Relaxed structures from a DFT study of interstitial Pd in Al2O3 (R-3c)

They can include metastable forms and reference structures, such as a clean host or a free molecule. Learned potentials proposed many of the starting structures, and made any amorphous part.

A periodic cell (Al32O48Pd, charge +3, net moment 1 μB), relaxed in DD-RSH-CAM:
81
Lattice="-4.7595 -8.2436 0 -9.5189 0 0 -4.7595 -2.7479 -8.6638" pbc="T T T"
Al -14.302 -8.224 -8.467
Al -11.904 -4.078 -8.46
Al -7.182 -4.088 -8.45
Al -9.546 -8.225 -8.251
O -13.53 -6.727 -7.687
O -6.257 -5.501 -7.678
O -13.584 -4.178 -7.695
O -13.379 -9.567 -7.637
O -8.598 -9.585 -7.551
O -15.933 -8.307 -7.584
O -11.199 -8.35 -7.552
O -8.841 -6.717 -7.569
O -11.029 -5.457 -7.576
O -8.818 -4.212 -7.6
O -11.202 -2.594 -7.609
O -6.439 -2.637 -7.562
Al -11.914 -6.864 -6.771
Al -7.193 -6.846 -6.802
Al -9.545 -2.695 -6.797
Al -4.768 -2.714 -6.78
Al -14.29 -5.475 -6.667
Al -16.688 -9.589 -6.272
Al -11.931 -9.575 -6.279
Al -9.567 -5.45 -6.29
O -7.91 -5.67 -5.452
O -5.383 -4.146 -5.469
O -8.215 -2.552 -5.479
O -15.088 -9.688 -5.432
O -10.268 -9.747 -5.418
O -12.653 -8.058 -5.423
O -7.872 -8.092 -5.428
O -15.098 -6.752 -5.408
O -10.494 -6.829 -5.43
O -12.762 -5.529 -5.414
O -10.254 -3.974 -5.438
O -12.854 -2.733 -5.415
Al -14.291 -8.295 -4.62
Al -9.545 -8.213 -4.595
Al -11.846 -4.053 -4.616
Pd -7.188 -4.09 -4.567
Al -14.275 -5.488 -4.35
Al -11.845 -6.875 -4.096
Al -7.217 -6.919 -4.085
Al -9.562 -2.689 -4.139
Al -4.746 -2.63 -4.098
O -10.98 -8.226 -3.27
O -6.21 -8.212 -3.278
O -8.826 -6.951 -3.269
O -13.562 -6.809 -3.286
O -11.22 -5.341 -3.287
O -3.984 -4.184 -3.293
O -11.229 -2.849 -3.277
O -6.395 -2.828 -3.25
O -8.819 -1.188 -3.272
O -4.04 -1.205 -3.265
O -6.236 -5.513 -3.221
O -8.657 -4.062 -3.22
Al -9.558 -5.491 -2.425
Al -7.168 -1.309 -2.422
Al -2.406 -1.345 -2.426
Al -4.774 -5.484 -2.033
Al -14.322 -8.236 -1.926
Al -9.536 -8.217 -1.921
Al -11.897 -4.096 -1.928
Al -7.172 -4.067 -1.878
O -12.653 -8.296 -1.134
O -7.88 -8.338 -1.101
O -10.272 -6.72 -1.112
O -8.058 -5.476 -1.135
O -10.254 -4.223 -1.143
O -7.882 -2.573 -1.144
O -3.156 -2.628 -1.132
O -10.491 -1.356 -1.145
O -5.712 -1.348 -1.104
O -5.483 -6.773 -0.999
O -12.821 -5.436 -1.024
O -5.546 -4.211 -1.018
Al -9.542 -2.715 -0.451
Al -7.183 -6.855 -0.244
Al -11.904 -6.846 -0.245
Al -4.782 -2.705 -0.246

A periodic cell (Al32O48Pd, charge +2, net moment 2 μB), relaxed in DD-RSH-CAM:
81
Lattice="-4.7595 -8.2436 0 -9.5189 0 0 -4.7595 -2.7479 -8.6638" pbc="T T T"
Al -9.534 -8.263 -8.438
Al -11.924 -4.111 -8.437
Al -7.134 -4.117 -8.437
Al -14.289 -8.244 -8.239
O -8.771 -6.753 -7.659
O -10.998 -5.526 -7.658
O -8.822 -4.209 -7.657
O -8.609 -9.612 -7.574
O -11.179 -8.365 -7.578
O -6.221 -5.49 -7.578
O -13.554 -4.237 -7.572
O -11.192 -2.633 -7.578
O -6.429 -2.641 -7.573
O -13.355 -9.621 -7.536
O -15.949 -8.366 -7.535
O -13.565 -6.745 -7.535
Al -4.771 -2.749 -6.75
Al -11.917 -6.887 -6.748
Al -7.132 -6.871 -6.749
Al -9.54 -2.734 -6.749
Al -9.528 -5.497 -6.624
Al -16.68 -9.61 -6.249
Al -11.914 -9.632 -6.248
Al -14.278 -5.493 -6.248
O -10.431 -6.953 -5.501
O -7.822 -5.551 -5.503
O -10.341 -3.989 -5.5
O -10.275 -9.765 -5.413
O -15.02 -9.729 -5.404
O -12.641 -8.137 -5.404
O -7.885 -8.103 -5.395
O -15.211 -6.871 -5.403
O -12.609 -5.622 -5.394
O -5.464 -4.011 -5.413
O -8.098 -2.769 -5.394
O -12.853 -2.719 -5.413
Al -9.53 -8.34 -4.587
Al -14.29 -8.246 -4.57
Al -11.993 -4.076 -4.588
Al -7.069 -4.076 -4.588
Pd -9.531 -5.497 -4.329
Al -11.992 -6.919 -4.07
Al -7.069 -6.919 -4.07
Al -9.532 -2.655 -4.071
Al -4.772 -2.749 -4.088
O -10.964 -8.226 -3.264
O -6.453 -5.372 -3.265
O -3.851 -4.123 -3.255
O -11.177 -2.891 -3.263
O -6.421 -2.858 -3.254
O -4.042 -1.266 -3.254
O -6.208 -8.276 -3.245
O -13.598 -6.984 -3.245
O -8.721 -7.006 -3.158
O -11.24 -5.444 -3.155
O -8.632 -4.042 -3.156
O -8.787 -1.23 -3.245
Al -4.784 -5.502 -2.41
Al -7.148 -1.363 -2.41
Al -2.382 -1.385 -2.409
Al -9.534 -5.497 -2.034
Al -9.522 -8.261 -1.91
Al -14.291 -8.245 -1.908
Al -11.929 -4.124 -1.909
Al -7.145 -4.108 -1.91
O -12.633 -8.354 -1.085
O -7.87 -8.361 -1.08
O -5.508 -6.758 -1.086
O -12.841 -5.505 -1.08
O -5.497 -4.25 -1.123
O -7.883 -2.63 -1.08
O -3.113 -2.629 -1.123
O -10.452 -1.383 -1.085
O -5.707 -1.373 -1.122
O -10.24 -6.786 -1.002
O -8.064 -5.468 -1
O -10.291 -4.242 -0.998
Al -4.773 -2.751 -0.419
Al -11.928 -6.878 -0.221
Al -7.138 -6.883 -0.221
Al -9.528 -2.731 -0.22

A periodic cell (Al32O48Pd, charge +1, net moment 1 μB), relaxed in DD-RSH-CAM:
81
Lattice="-4.7595 -8.2436 0 -9.5189 0 0 -4.7595 -2.7479 -8.6638" pbc="T T T"
Al -14.292 -8.236 -8.428
Al -11.885 -4.108 -8.43
Al -7.159 -4.095 -8.43
Al -9.535 -8.219 -8.261
O -6.239 -5.518 -7.655
O -13.569 -4.204 -7.651
O -13.375 -9.585 -7.569
O -15.938 -8.347 -7.573
O -13.546 -6.724 -7.626
O -10.972 -5.478 -7.581
O -8.793 -4.213 -7.568
O -11.179 -2.622 -7.566
O -6.448 -2.578 -7.617
O -8.595 -9.598 -7.543
O -11.192 -8.327 -7.538
O -8.8 -6.728 -7.541
Al -4.799 -2.71 -6.769
Al -7.152 -6.866 -6.734
Al -11.902 -6.838 -6.724
Al -9.529 -2.72 -6.738
Al -14.316 -5.451 -6.552
Al -11.918 -9.578 -6.251
Al -16.669 -9.605 -6.239
Al -9.522 -5.469 -6.246
O -5.662 -3.89 -5.658
O -15.208 -6.917 -5.463
O -12.565 -5.544 -5.474
O -15.03 -9.726 -5.403
O -10.256 -9.677 -5.405
O -12.642 -8.087 -5.39
O -7.882 -8.111 -5.402
O -10.447 -6.843 -5.397
O -7.857 -5.596 -5.401
O -10.233 -3.985 -5.41
O -12.856 -2.738 -5.406
O -8.101 -2.689 -5.421
Al -9.53 -8.205 -4.566
Al -11.848 -4.056 -4.565
Al -7.206 -4.046 -4.631
Al -14.279 -8.284 -4.548
Pd -4.794 -5.367 -4.271
Al -11.863 -6.892 -4.05
Al -7.203 -6.889 -4.067
Al -9.523 -2.731 -4.087
Al -4.746 -2.622 -4.086
O -8.603 -4.106 -3.266
O -6.394 -2.882 -3.284
O -10.959 -8.258 -3.239
O -6.201 -8.221 -3.247
O -8.83 -6.96 -3.244
O -11.202 -5.356 -3.247
O -3.783 -3.934 -3.169
O -11.146 -2.825 -3.245
O -8.785 -1.289 -3.239
O -4.016 -1.198 -3.248
O -13.44 -7.111 -3.089
O -6.524 -5.447 -3.114
Al -9.534 -5.477 -2.411
Al -7.126 -1.384 -2.409
Al -2.379 -1.347 -2.406
Al -4.745 -5.59 -2.069
Al -14.25 -8.287 -1.895
Al -9.525 -8.228 -1.915
Al -11.899 -4.084 -1.91
Al -7.147 -4.134 -1.926
O -7.874 -8.338 -1.089
O -10.261 -6.747 -1.079
O -8.086 -5.486 -1.063
O -10.249 -4.233 -1.111
O -7.851 -2.64 -1.117
O -3.11 -2.605 -1.066
O -10.453 -1.369 -1.101
O -5.676 -1.38 -1.089
O -12.606 -8.379 -1.044
O -5.472 -6.799 -0.989
O -12.809 -5.469 -1.014
O -5.493 -4.258 -1.025
Al -9.513 -2.745 -0.373
Al -11.889 -6.874 -0.214
Al -7.17 -6.862 -0.224
Al -4.757 -2.731 -0.228

A periodic cell (Al32O48Pd), relaxed in DD-RSH-CAM:
81
Lattice="-4.7595 -8.2436 0 -9.5189 0 0 -4.7595 -2.7479 -8.6638" pbc="T T T"
Al -14.287 -8.243 -8.423
Al -11.884 -4.123 -8.432
Al -7.131 -4.1 -8.404
Al -9.518 -8.233 -8.315
O -6.216 -5.57 -7.681
O -6.45 -2.539 -7.654
O -13.381 -9.589 -7.569
O -15.941 -8.368 -7.582
O -13.53 -6.744 -7.611
O -10.955 -5.481 -7.584
O -13.543 -4.233 -7.633
O -8.777 -4.214 -7.553
O -11.184 -2.637 -7.567
O -8.591 -9.611 -7.538
O -11.175 -8.319 -7.55
O -8.787 -6.742 -7.548
Al -4.8 -2.731 -6.776
Al -7.136 -6.885 -6.727
Al -11.887 -6.841 -6.722
Al -9.538 -2.717 -6.737
Al -14.292 -5.515 -6.466
Al -11.907 -9.572 -6.273
Al -16.683 -9.617 -6.232
Al -9.524 -5.48 -6.245
O -5.809 -3.922 -5.896
O -15.216 -6.948 -5.479
O -15.041 -9.727 -5.405
O -10.254 -9.707 -5.389
O -12.634 -8.108 -5.403
O -7.888 -8.128 -5.393
O -10.436 -6.857 -5.409
O -12.559 -5.601 -5.448
O -7.873 -5.611 -5.393
O -10.241 -3.991 -5.405
O -12.87 -2.757 -5.388
O -8.122 -2.663 -5.433
Al -7.234 -4.018 -4.719
Al -14.287 -8.25 -4.571
Al -9.537 -8.205 -4.564
Al -11.874 -4.095 -4.54
Pd -5.088 -4.954 -4.292
Al -11.895 -6.862 -4.079
Al -9.529 -2.714 -4.085
Al -7.177 -6.883 -4.041
Al -4.705 -2.615 -4.004
O -8.574 -4.108 -3.288
O -6.402 -2.853 -3.267
O -10.974 -8.243 -3.243
O -6.197 -8.247 -3.242
O -13.511 -7.021 -3.177
O -8.834 -6.97 -3.244
O -11.167 -5.37 -3.245
O -11.108 -2.812 -3.224
O -8.78 -1.258 -3.245
O -4.007 -1.188 -3.22
O -3.669 -3.924 -3.112
O -6.555 -5.611 -2.907
Al -9.518 -5.479 -2.414
Al -7.132 -1.373 -2.408
Al -2.358 -1.352 -2.38
Al -4.749 -5.597 -2.163
Al -14.254 -8.267 -1.915
Al -9.521 -8.219 -1.912
Al -7.135 -4.153 -1.933
Al -11.873 -4.09 -1.882
O -12.606 -8.37 -1.068
O -7.866 -8.331 -1.091
O -10.26 -6.755 -1.074
O -10.23 -4.236 -1.109
O -7.85 -2.644 -1.112
O -10.432 -1.36 -1.081
O -5.668 -1.375 -1.081
O -5.428 -6.801 -0.974
O -12.804 -5.487 -1.027
O -8.109 -5.478 -1.032
O -5.471 -4.246 -1.04
O -3.089 -2.592 -1.044
Al -9.507 -2.748 -0.324
Al -11.888 -6.877 -0.216
Al -7.154 -6.853 -0.249
Al -4.742 -2.738 -0.226

A periodic cell (Al32O48Pd, charge -1, net moment 1 μB), relaxed in DD-RSH-CAM:
81
Lattice="-4.7595 -8.2436 0 -9.5189 0 0 -4.7595 -2.7479 -8.6638" pbc="T T T"
Al -14.283 -8.242 -8.423
Al -11.88 -4.124 -8.419
Al -9.518 -8.237 -8.334
Al -7.085 -4.095 -8.329
O -6.213 -5.665 -7.748
O -6.45 -2.459 -7.707
O -13.393 -9.581 -7.568
O -15.937 -8.383 -7.576
O -11.178 -8.289 -7.56
O -13.524 -6.748 -7.602
O -8.789 -6.748 -7.556
O -10.948 -5.475 -7.568
O -13.534 -4.236 -7.633
O -11.179 -2.64 -7.563
O -8.593 -9.617 -7.534
O -8.76 -4.211 -7.536
Al -7.148 -6.908 -6.726
Al -11.889 -6.838 -6.713
Al -9.538 -2.713 -6.729
Al -4.814 -2.739 -6.743
Al -14.319 -5.509 -6.494
Al -11.911 -9.563 -6.3
Al -16.682 -9.628 -6.223
Al -9.536 -5.492 -6.238
O -5.969 -3.984 -6.154
O -15.227 -6.971 -5.474
O -15.036 -9.728 -5.398
O -10.269 -9.728 -5.4
O -12.634 -8.115 -5.403
O -7.892 -8.147 -5.389
O -10.429 -6.881 -5.407
O -7.909 -5.651 -5.407
O -12.535 -5.62 -5.426
O -10.241 -3.993 -5.398
O -12.835 -2.746 -5.389
O -8.127 -2.649 -5.434
Al -7.219 -4.037 -4.808
Al -14.284 -8.252 -4.564
Al -9.536 -8.239 -4.561
Al -11.891 -4.099 -4.529
Pd -5.163 -4.952 -4.368
Al -11.884 -6.857 -4.082
Al -9.521 -2.717 -4.077
Al -7.173 -6.874 -4.031
Al -4.748 -2.677 -3.946
O -8.565 -4.11 -3.3
O -10.974 -8.234 -3.234
O -6.199 -8.25 -3.232
O -13.505 -7.009 -3.189
O -8.831 -6.983 -3.242
O -11.141 -5.377 -3.245
O -11.1 -2.807 -3.208
O -6.425 -2.773 -3.154
O -8.789 -1.245 -3.233
O -4.019 -1.212 -3.213
O -3.645 -3.977 -3.058
O -6.552 -5.643 -2.861
Al -9.5 -5.479 -2.422
Al -2.364 -1.35 -2.356
Al -7.148 -1.337 -2.377
Al -4.717 -5.539 -2.207
Al -7.117 -4.125 -1.965
Al -14.261 -8.239 -1.913
Al -9.518 -8.218 -1.908
Al -11.851 -4.086 -1.86
O -12.608 -8.356 -1.062
O -7.865 -8.315 -1.103
O -10.257 -6.753 -1.069
O -10.209 -4.242 -1.121
O -7.855 -2.635 -1.084
O -10.425 -1.344 -1.061
O -5.4 -6.769 -0.987
O -12.785 -5.485 -1.013
O -8.111 -5.46 -1.033
O -5.459 -4.226 -1.036
O -3.079 -2.577 -1.031
O -5.66 -1.347 -1.038
Al -7.143 -6.828 -0.293
Al -9.502 -2.752 -0.332
Al -11.885 -6.875 -0.203
Al -4.726 -2.727 -0.218

A periodic cell (Al32O48Pd, charge -2), relaxed in DD-RSH-CAM:
81
Lattice="-4.7595 -8.2436 0 -9.5189 0 0 -4.7595 -2.7479 -8.6638" pbc="T T T"
Al -14.29 -8.238 -8.422
Al -11.885 -4.129 -8.393
Al -9.54 -8.239 -8.322
Al -7.03 -4.074 -8.23
O -11.207 -10.541 -7.752
O -15.754 -5.846 -7.834
O -13.422 -9.561 -7.558
O -15.94 -8.425 -7.556
O -8.807 -6.758 -7.553
O -13.527 -6.747 -7.581
O -13.544 -4.241 -7.619
O -8.604 -9.628 -7.517
O -11.192 -8.209 -7.547
O -10.953 -5.462 -7.54
O -8.765 -4.209 -7.536
O -11.185 -2.649 -7.539
Al -7.181 -6.971 -6.728
Al -11.913 -6.801 -6.683
Al -4.848 -2.761 -6.709
Al -9.535 -2.709 -6.716
Al -14.446 -5.498 -6.562
O -6.212 -4.039 -6.597
Al -11.918 -9.511 -6.346
Al -16.677 -9.652 -6.205
Al -9.555 -5.508 -6.237
O -15.019 -9.74 -5.377
O -10.287 -9.729 -5.416
O -7.896 -8.171 -5.389
O -12.64 -8.109 -5.387
O -15.259 -7.007 -5.442
O -10.411 -6.896 -5.386
O -7.928 -5.685 -5.436
O -12.474 -5.622 -5.359
O -10.216 -3.997 -5.378
O -12.791 -2.733 -5.365
O -8.102 -2.641 -5.447
Al -7.134 -4.088 -5.094
Al -14.278 -8.264 -4.551
Al -9.524 -8.255 -4.552
Pd -5.147 -4.925 -4.467
Al -11.888 -4.092 -4.511
Al -11.867 -6.841 -4.066
Al -9.48 -2.746 -4.058
Al -7.138 -6.861 -4.021
Al -4.822 -2.699 -3.952
O -8.555 -4.106 -3.257
O -6.193 -8.26 -3.209
O -10.968 -8.219 -3.214
O -13.508 -6.986 -3.185
O -8.8 -6.974 -3.238
O -11.118 -5.38 -3.218
O -11.099 -2.82 -3.19
O -8.778 -1.243 -3.211
O -4.03 -1.225 -3.218
O -3.665 -4.046 -3.03
O -6.349 -2.712 -3.002
O -6.47 -5.639 -2.849
Al -9.477 -5.468 -2.421
Al -2.383 -1.359 -2.33
Al -7.139 -1.31 -2.334
Al -4.697 -5.515 -2.203
Al -7.096 -4.092 -2.022
Al -14.268 -8.23 -1.9
Al -9.516 -8.213 -1.898
Al -11.849 -4.094 -1.843
O -7.866 -8.297 -1.123
O -10.254 -6.757 -1.053
O -10.192 -4.261 -1.136
O -7.857 -2.622 -1.055
O -12.615 -8.348 -1.048
O -5.38 -6.755 -0.991
O -12.766 -5.489 -0.988
O -8.104 -5.447 -1.046
O -5.449 -4.219 -1.019
O -3.089 -2.576 -1.046
O -10.429 -1.343 -1.025
O -5.656 -1.307 -0.983
Al -7.141 -6.798 -0.359
Al -9.501 -2.779 -0.352
Al -11.887 -6.879 -0.18
Al -4.718 -2.715 -0.219

A periodic cell (Al32O48Pd, charge +1, net moment 1 μB), relaxed in DD-RSH-CAM:
81
Lattice="-4.7595 -8.2436 0 -9.5189 0 0 -4.7595 -2.7479 -8.6638" pbc="T T T"
Al -9.542 -8.268 -8.44
Al -11.913 -4.11 -8.436
Al -7.13 -4.115 -8.449
Al -14.278 -8.236 -8.293
O -8.747 -6.768 -7.677
O -13.36 -9.617 -7.552
O -8.616 -9.613 -7.575
O -15.939 -8.361 -7.562
O -11.191 -8.37 -7.601
O -10.965 -5.511 -7.637
O -6.186 -5.489 -7.622
O -13.54 -4.231 -7.574
O -8.806 -4.204 -7.649
O -11.198 -2.619 -7.598
O -6.429 -2.641 -7.585
O -13.54 -6.743 -7.548
Al -7.087 -6.864 -6.77
Al -9.554 -2.728 -6.753
Al -4.776 -2.746 -6.75
Al -11.893 -6.885 -6.738
Al -9.434 -5.53 -6.602
Al -16.682 -9.602 -6.257
Al -11.922 -9.622 -6.254
Al -14.262 -5.489 -6.256
O -7.697 -5.578 -5.576
O -10.443 -7 -5.548
O -10.385 -3.872 -5.494
O -10.284 -9.757 -5.42
O -15.024 -9.692 -5.421
O -12.645 -8.132 -5.401
O -7.881 -8.107 -5.417
O -15.172 -6.88 -5.426
O -12.599 -5.608 -5.383
O -5.466 -4.003 -5.427
O -8.101 -2.763 -5.417
O -12.867 -2.704 -5.417
Al -9.534 -8.313 -4.597
Al -14.293 -8.239 -4.576
Al -7.098 -4.1 -4.615
Al -12.002 -4.05 -4.576
Pd -9.64 -5.461 -4.391
Al -7.1 -6.892 -4.116
Al -9.552 -2.668 -4.098
Al -4.797 -2.739 -4.098
Al -11.999 -6.889 -4.034
O -6.231 -8.261 -3.26
O -10.981 -8.226 -3.261
O -6.46 -5.371 -3.274
O -3.889 -4.103 -3.256
O -11.195 -2.885 -3.256
O -6.434 -2.85 -3.265
O -4.056 -1.264 -3.26
O -8.805 -1.233 -3.253
O -13.621 -6.983 -3.241
O -8.748 -7.014 -3.198
O -8.622 -4.03 -3.187
O -11.362 -5.468 -3.012
Al -4.805 -5.492 -2.413
Al -7.164 -1.362 -2.418
Al -2.395 -1.378 -2.424
Al -9.579 -5.505 -2.107
Al -9.526 -8.254 -1.929
Al -14.307 -8.238 -1.925
Al -11.954 -4.137 -1.895
Al -7.171 -4.107 -1.939
O -12.645 -8.35 -1.095
O -7.878 -8.362 -1.089
O -5.528 -6.759 -1.094
O -5.525 -4.241 -1.126
O -7.881 -2.624 -1.081
O -3.127 -2.627 -1.121
O -10.457 -1.376 -1.099
O -5.71 -1.369 -1.123
O -10.244 -6.793 -1.01
O -12.889 -5.5 -1.046
O -8.085 -5.477 -1.038
O -10.286 -4.234 -1.011
Al -4.789 -2.75 -0.399
Al -11.933 -6.874 -0.233
Al -7.152 -6.879 -0.235
Al -9.524 -2.728 -0.234

A periodic cell (Al32O48Pd, charge +3, atomic moments summing to 1 μB), relaxed in r2SCAN:
81
Lattice="-4.7595 -8.2436 0 -9.5189 0 0 -4.7595 -2.7479 -8.6638" pbc="T T T"
Al -14.228 -8.223 -8.452
Al -9.494 -8.233 -8.47
Al -11.859 -4.138 -8.463
Al -7.108 -4.108 -8.255
O -8.588 -9.651 -7.694
O -15.913 -8.313 -7.68
O -11.101 -2.638 -7.704
O -13.346 -9.587 -7.557
O -11.114 -8.357 -7.634
O -8.752 -6.78 -7.583
O -13.516 -6.748 -7.595
O -10.932 -5.486 -7.607
O -6.158 -5.475 -7.574
O -13.486 -4.207 -7.575
O -8.763 -4.247 -7.554
O -6.389 -2.612 -7.556
Al -11.838 -6.871 -6.796
Al -7.098 -6.836 -6.804
Al -9.487 -2.757 -6.783
Al -4.744 -2.739 -6.773
Al -16.638 -9.621 -6.668
Al -11.843 -9.615 -6.28
Al -14.217 -5.476 -6.29
Al -9.483 -5.482 -6.273
O -15.175 -9.775 -5.481
O -12.364 -8.102 -5.47
O -15.244 -6.787 -5.456
O -10.169 -9.743 -5.424
O -7.817 -8.275 -5.417
O -10.363 -6.818 -5.429
O -12.598 -5.625 -5.435
O -7.836 -5.621 -5.431
O -10.222 -3.994 -5.417
O -5.429 -3.989 -5.434
O -12.688 -2.676 -5.421
O -8.06 -2.721 -5.422
Pd -14.217 -8.216 -4.581
Al -9.555 -8.205 -4.619
Al -11.868 -4.202 -4.616
Al -7.1 -4.115 -4.6
Al -16.645 -9.619 -4.347
Al -11.825 -6.86 -4.129
Al -7.135 -6.777 -4.084
Al -9.426 -2.817 -4.1
Al -4.792 -2.788 -4.097
O -10.902 -8.256 -3.27
O -8.762 -7.002 -3.279
O -6.363 -5.364 -3.27
O -11.128 -5.338 -3.275
O -8.546 -4.146 -3.268
O -3.778 -4.095 -3.286
O -6.394 -2.862 -3.272
O -11.148 -2.706 -3.283
O -3.883 -1.332 -3.279
O -6.42 -8.317 -3.202
O -13.452 -6.946 -3.201
O -8.768 -1.31 -3.232
Al -9.478 -5.489 -2.427
Al -4.736 -5.459 -2.425
Al -7.069 -1.383 -2.422
Al -2.364 -1.37 -2.031
Al -14.221 -8.242 -1.892
Al -9.49 -8.213 -1.925
Al -11.874 -4.134 -1.93
Al -7.109 -4.12 -1.925
O -12.569 -8.376 -1.143
O -5.479 -6.77 -1.138
O -10.205 -6.727 -1.143
O -12.806 -5.491 -1.14
O -8.034 -5.495 -1.104
O -10.213 -4.196 -1.132
O -5.447 -4.227 -1.113
O -7.833 -2.629 -1.105
O -5.614 -1.387 -1.135
O -7.89 -8.352 -0.991
O -3.059 -2.675 -1.018
O -10.388 -1.335 -1.014
Al -11.859 -6.868 -0.45
Al -7.106 -6.84 -0.244
Al -9.47 -2.75 -0.246
Al -4.738 -2.757 -0.244
